Crystal record: HfPt2S5Se (P3m1)

HfPt2S5Se was built from HfZr2S5Se (P3m1; itself made from ZrS2 by substitution) by replacing Zr by Pt.

Our DFT code relaxed the cell in r2SCAN+D3(BJ), with our DFT code's soft PAW datasets, plane waves to 500 eV, Gaussian smearing of 0.1 eV. A copy was also relaxed with the hybrid HSE06+D3(BJ) (VASP) and rVV10 (our DFT code).

Computing times, on virtual CPUs of a shared AMD EPYC server
Method | k-points | One run
r2SCAN+D3(BJ) (our DFT code) | 9×9×2 | 58 s on 1 CPU
rVV10 (our DFT code) | 9×9×2 | 35 s on 1 CPU
r2SCAN (our DFT code) | 9×9×2 | 45 s on 1 CPU
mBEEF (VASP) | 9×9×2 | not given
HISS (our DFT code) | 5×5×1 | 70 s on 1 CPU
HSE06+D3(BJ) (VASP) | 8×8×2 | not given
One run is the wall time to compute the 9-atom cell from scratch, at fixed geometry with those k-points, plus any analysis of its bands, orbitals and charges, which differs between methods. HSE06+D3(BJ) (VASP) takes its exact exchange from every second k-point along each axis.

Spin-orbit coupling is left out of the properties listed below, though the crystal holds Pt. The formation energy's elemental references include the S8 molecule. HSE06+D3(BJ) (VASP): In tests on layered crystals, this functional made a layer's own lattice about 1% too small, and put the layers about 3% too close.

data_HfPt2S5Se
_symmetry_space_group_name_H-M 'P3m1'
_symmetry_Int_Tables_number 156
_cell_length_a 3.598
_cell_length_b 3.598
_cell_length_c 16.303
_cell_angle_alpha 90
_cell_angle_beta 90
_cell_angle_gamma 120
loop_
_atom_site_label
_atom_site_fract_x
_atom_site_fract_y
_atom_site_fract_z
S1 0 0 0.2396
S2 0.6667 0.3333 0.0624
S3 0.6667 0.3333 0.4176
S4 0 0 0.9153
S5 0.6667 0.3333 0.76
Se1 0 0 0.6026
Pt1 0.3333 0.6667 0.9885
Pt2 0.3333 0.6667 0.6857
Hf1 0.3333 0.6667 0.3283

At 0 K, r2SCAN+D3(BJ) finds no imaginary vibration at the zone centre.

Property | r2SCAN+D3(BJ) | HSE06+D3(BJ) | rVV10
Band gap (eV) | 0.26 | 0.25 | 0.12
Formation energy (eV/atom) | −0.957 | −0.952 | −0.850
Volume per atom (Å³) | 20.31 | 18.83 | 20.92
Bulk modulus (GPa) | n/a | n/a | 46
Shear modulus (GPa) | n/a | n/a | 29

The hybrid HISS in our DFT code disagrees on the band gap, giving 0.90 eV.